Relaxed structures: W4Se5Te3

In W4Se5Te3, one Se atom in 15 (site 3 of 5) was replaced by Sb or Bi. All runs used one cell of 36 atoms, in which the atoms and the lattice relaxed.

W4Se5Te3 (P3m1), relaxed in PBE+D3(BJ) (GPAW):
{"group": "P3m1", "cell": {"a": 3.354, "c": 26.282}, "sites": [["Se", "1a", 0, 0, 0.8099], ["Se", "1a", 0, 0, 0.936], ["Se", "1b", "1/3", "2/3", 0.0504], ["Se", "1b", "1/3", "2/3", 0.5689], ["Se", "1b", "1/3", "2/3", 0.695], ["Te", "1a", 0, 0, 0.3074], ["Te", "1a", 0, 0, 0.4506], ["Te", "1b", "1/3", "2/3", 0.185], ["W", "1a", 0, 0, 0.113], ["W", "1a", 0, 0, 0.632], ["W", "1b", "1/3", "2/3", 0.379], ["W", "1b", "1/3", "2/3", 0.8729]]}

Sb substituting for Se (site 3 of 5) in W4Se5Te3 (P3m1), 1 in 15, spin-polarized, relaxed in PBE+D3(BJ) (GPAW):
{"group": "P31m", "cell": {"a": 5.831, "c": 26.207}, "sites": [["Sb", "1a", 0, 0, 0.7023], ["Se", "1a", 0, 0, 0.0505], ["Se", "1a", 0, 0, 0.5689], ["Se", "2b", "1/3", "2/3", 0.0505], ["Se", "2b", "1/3", "2/3", 0.5663], ["Se", "2b", "1/3", "2/3", 0.6932], ["Se", "3c", 0, 0.6666, 0.9366], ["Se", "3c", 0, 0.6672, 0.8105], ["Te", "1a", 0, 0, 0.185], ["Te", "2b", "1/3", "2/3", 0.185], ["Te", "3c", 0, 0.6666, 0.3076], ["Te", "3c", 0, 0.667, 0.4509], ["W", "1a", 0, 0, 0.3791], ["W", "1a", 0, 0, 0.8736], ["W", "2b", "1/3", "2/3", 0.3792], ["W", "2b", "1/3", "2/3", 0.8735], ["W", "3c", 0, 0.6611, 0.63], ["W", "3c", 0, 0.6667, 0.1129]]}

Bi substituting for Se (site 3 of 5) in W4Se5Te3 (P3m1), 1 in 15, spin-polarized, relaxed in PBE+D3(BJ) (GPAW):
{"group": "P31m", "cell": {"a": 5.827, "c": 26.412}, "sites": [["Bi", "1a", 0, 0, 0.7047], ["Se", "1a", 0, 0, 0.052], ["Se", "1a", 0, 0, 0.5663], ["Se", "2b", "1/3", "2/3", 0.052], ["Se", "2b", "1/3", "2/3", 0.5636], ["Se", "2b", "1/3", "2/3", 0.6895], ["Se", "3c", 0, 0.6653, 0.8134], ["Se", "3c", 0, 0.6672, 0.9387], ["Te", "1a", 0, 0, 0.1855], ["Te", "2b", "1/3", "2/3", 0.1855], ["Te", "3c", 0, 0.6665, 0.3072], ["Te", "3c", 0, 0.6671, 0.4494], ["W", "1a", 0, 0, 0.3781], ["W", "1a", 0, 0, 0.8759], ["W", "2b", "1/3", "2/3", 0.3782], ["W", "2b", "1/3", "2/3", 0.8763], ["W", "3c", 0, 0.6619, 0.6265], ["W", "3c", 0, 0.6666, 0.114]]}
